HfZr2MoN4 (I4/mmm)

HfZr2MoN4 was built from HfZr2NbN4 (I4/mmm; itself made from NbN by substitution) by replacing Nb by Mo.

Method
Our DFT code relaxed the cell in r2SCAN, with our DFT code's soft PAW datasets, plane waves to 500 eV, Gaussian smearing of 0.1 eV. That geometry also served for the hybrid HSE06 (our DFT code) and RPA@r2SCAN (VASP). A copy was also relaxed with PBEsol (our DFT code).

Computing times, on virtual CPUs of a shared AMD EPYC server
Method | k-points | One run
r2SCAN (our DFT code) | 11×11×11 | 71 s on 1 CPU
r2SCAN (VASP) | 11×11×11 | not given
PBEsol (our DFT code) | 11×11×11 | 50 s on 1 CPU
r2SCAN (our DFT code, second run) | 11×11×11 | 65 s on 1 CPU
HSE06 (our DFT code) | 9×9×9 | 61 s on 8 CPUs
RPA@r2SCAN (VASP) | n/a | not given
One run is the wall time to compute the 8-atom cell from scratch, at fixed geometry with those k-points, plus any analysis of its bands, orbitals and charges, which differs between methods. The RPA's time for a cell covers about twenty starts of its program, on the primitive cell and several k-meshes, which count as one run.

A machine-learned potential finds that this structure, once disturbed, distorts and gains at least 14 meV per atom. The RPA's numerical error is about 5 meV per atom in a crystal with a clear gap and 15 in one without, or at times three times that, so it doesn't resolve smaller differences. HSE06 tends to make a metal's bands too wide and its moments too large, so a GGA is often nearer to measurement. The density of states is a broadened average over interpolated bands, and can be 20% or more from the value at the Fermi level itself.

Structure
The crystal is tetragonal (I4/mmm). Its primitive cell in extended XYZ format, in Å:
8
Lattice="-2.2638 2.2638 4.4851 2.2638 -2.2638 4.4851 2.2638 2.2638 -4.4851" pbc="T T T"
N 0 0 6.659
N 0 0 2.311
N 2.264 0 0
N 0 2.264 0
Zr 0 2.264 2.243
Zr 2.264 0 2.243
Mo 0 0 0
Hf 0 0 4.485

Properties
Property | Method and value
Formation energy (eV/atom) | r2SCAN gives −1.501, PBEsol gives −1.500, RPA@r2SCAN gives −1.424
Volume per atom (Å³) | r2SCAN gives 11.49, PBEsol gives 11.22
Density of states at E_F (states/eV per atom) | r2SCAN gives 0.52, HSE06 gives 0.42, PBEsol gives 0.53

It has no band gap in r2SCAN. It has none in HSE06 either.

Stability
At 0 K, the machine-learned potential PET-OMat-S finds it unstable, with imaginary vibration at the zone centre (down to 145i cm⁻¹).